Relaxed structures: Co3AgAl4

In Co3AgAl4, a fraction x of the Ag atoms was replaced by Ir. Every composition used one cell of 16 atoms with 2 of these sites, and the atoms and the lattice relaxed.

Co3IrAl4 (Im-3m), relaxed in PBEsol (VASP):
{"group": "Im-3m", "cell": {"a": 5.755}, "sites": [["Al", "8c", 0.25, 0.25, 0.25], ["Co", "6b", 0, 0, 0.5], ["Ir", "2a", 0, 0, 0]]}
